Relaxed structures: Co4NiSi10

Shear strain was applied to Co4NiSi10 between [1-100] and [0001]. The strain is the decrease of the right angle between them, in hundredths of a radian. Indices refer to the conventional cell of the ordered crystal (R-3m). On the cubic axes of the simpler crystal in which Co and Ni aren't told apart, [0001] is of the type <111> and [1-100] is of the type <211>. Only the atoms relaxed in the strained cells.

Co4NiSi10 (R-3m), relaxed in r2SCAN (VASP):
{"group": "R-3m", "cell": {"a": 3.761, "c": 46.102}, "sites": [["Co", "6c", 0, 0, 0.1999], ["Co", "6c", 0, 0, 0.3999], ["Ni", "3a", 0, 0, 0], ["Si", "6c", 0, 0, 0.0512], ["Si", "6c", 0, 0, 0.15], ["Si", "6c", 0, 0, 0.2496], ["Si", "6c", 0, 0, 0.3508], ["Si", "6c", 0, 0, 0.4501]]}

Co4NiSi10 (R-3m), +1.5% shear strain between [1-100] and [0001], relaxed in r2SCAN (VASP):
{"group": "C2/m", "cell": {"a": 6.515, "b": 3.761, "c": 15.49, "beta": 97.2}, "sites": [["Co", "4i", 0.1002, 0.5, 0.8004], ["Co", "4i", 0.2002, 0, 0.5998], ["Ni", "2a", 0, 0, 0], ["Si", "4i", 0.0491, 0.5, 0.6497], ["Si", "4i", 0.0522, 0, 0.1535], ["Si", "4i", 0.1489, 0, 0.4502], ["Si", "4i", 0.15, 0.5, 0.9476], ["Si", "4i", 0.2494, 0.5, 0.2513]]}

Co4NiSi10 (R-3m), +1.5% shear strain between [1-100] and [0001], relaxed in PBEsol (VASP):
{"group": "C2/m", "cell": {"a": 6.516, "b": 3.762, "c": 15.497, "beta": 97.2}, "sites": [["Co", "4i", 0.1, 0.5, 0.8003], ["Co", "4i", 0.2001, 0, 0.5998], ["Ni", "2a", 0, 0, 0], ["Si", "4i", 0.0491, 0.5, 0.6496], ["Si", "4i", 0.0523, 0, 0.1535], ["Si", "4i", 0.149, 0, 0.4502], ["Si", "4i", 0.1499, 0.5, 0.9475], ["Si", "4i", 0.2496, 0.5, 0.2514]]}

Co4NiSi10 (R-3m), +3% shear strain between [1-100] and [0001], relaxed in r2SCAN (VASP):
{"group": "C2/m", "cell": {"a": 6.515, "b": 3.761, "c": 15.459, "beta": 96.35}, "sites": [["Co", "4i", 0.1001, 0.5, 0.8004], ["Co", "4i", 0.2004, 0, 0.5998], ["Ni", "2a", 0, 0, 0], ["Si", "4i", 0.0484, 0.5, 0.6497], ["Si", "4i", 0.0533, 0, 0.1535], ["Si", "4i", 0.1478, 0, 0.4501], ["Si", "4i", 0.1507, 0.5, 0.9477], ["Si", "4i", 0.2485, 0.5, 0.2513]]}

Co4NiSi10 (R-3m), +3% shear strain between [1-100] and [0001], relaxed in PBEsol (VASP):
{"group": "C2/m", "cell": {"a": 6.517, "b": 3.762, "c": 15.466, "beta": 96.35}, "sites": [["Co", "4i", 0.0999, 0.5, 0.8003], ["Co", "4i", 0.2002, 0, 0.5998], ["Ni", "2a", 0, 0, 0], ["Si", "4i", 0.0483, 0.5, 0.6496], ["Si", "4i", 0.0534, 0, 0.1535], ["Si", "4i", 0.148, 0, 0.4501], ["Si", "4i", 0.1506, 0.5, 0.9476], ["Si", "4i", 0.2488, 0.5, 0.2514]]}

Co4NiSi10 (R-3m), +4.5% shear strain between [1-100] and [0001], relaxed in r2SCAN (VASP):
{"group": "C2/m", "cell": {"a": 6.516, "b": 3.761, "c": 15.428, "beta": 95.51}, "sites": [["Co", "4i", 0.1001, 0.5, 0.8004], ["Co", "4i", 0.2005, 0, 0.5998], ["Ni", "2a", 0, 0, 0], ["Si", "4i", 0.0476, 0.5, 0.6496], ["Si", "4i", 0.0543, 0, 0.1536], ["Si", "4i", 0.1467, 0, 0.4501], ["Si", "4i", 0.1515, 0.5, 0.9477], ["Si", "4i", 0.2476, 0.5, 0.2512]]}

Co4NiSi10 (R-3m), +4.5% shear strain between [1-100] and [0001], relaxed in PBEsol (VASP):
{"group": "C2/m", "cell": {"a": 6.518, "b": 3.762, "c": 15.435, "beta": 95.51}, "sites": [["Co", "4i", 0.0998, 0.5, 0.8003], ["Co", "4i", 0.2004, 0, 0.5998], ["Ni", "2a", 0, 0, 0], ["Si", "4i", 0.0475, 0.5, 0.6495], ["Si", "4i", 0.0544, 0, 0.1536], ["Si", "4i", 0.147, 0, 0.4501], ["Si", "4i", 0.1513, 0.5, 0.9476], ["Si", "4i", 0.2479, 0.5, 0.2513]]}
